Relaxed structures: Mn2PtNi5

In Mn2PtNi5, every Mn atom was replaced by Fe, Co or Pd. Each began in the structure of Mn2PtNi5, and the atoms and the lattice relaxed within its symmetry.

Fe2PtNi5 (P4/mmm), spin-polarized, relaxed in PBEsol:
{"group": "P4/mmm", "cell": {"a": 5.061, "c": 3.536}, "sites": [["Fe", "2f", 0, 0.5, 0], ["Ni", "1a", 0, 0, 0], ["Ni", "4k", 0.2426, 0.2426, 0.5], ["Pt", "1c", 0.5, 0.5, 0]]}

Co2PtNi5 (P4/mmm), spin-polarized, relaxed in PBEsol:
{"group": "P4/mmm", "cell": {"a": 5.019, "c": 3.519}, "sites": [["Co", "2f", 0, 0.5, 0], ["Ni", "1a", 0, 0, 0], ["Ni", "4k", 0.2422, 0.2422, 0.5], ["Pt", "1c", 0.5, 0.5, 0]]}

Pd2PtNi5 (P4/mmm), held on the lattice of Mn2PtNi5, spin-polarized, relaxed in PBEsol:
{"group": "P4/mmm", "cell": {"a": 5.071, "c": 3.571}, "sites": [["Ni", "1a", 0, 0, 0], ["Ni", "4k", 0.2427, 0.2427, 0.5], ["Pd", "2f", 0, 0.5, 0], ["Pt", "1c", 0.5, 0.5, 0]]}
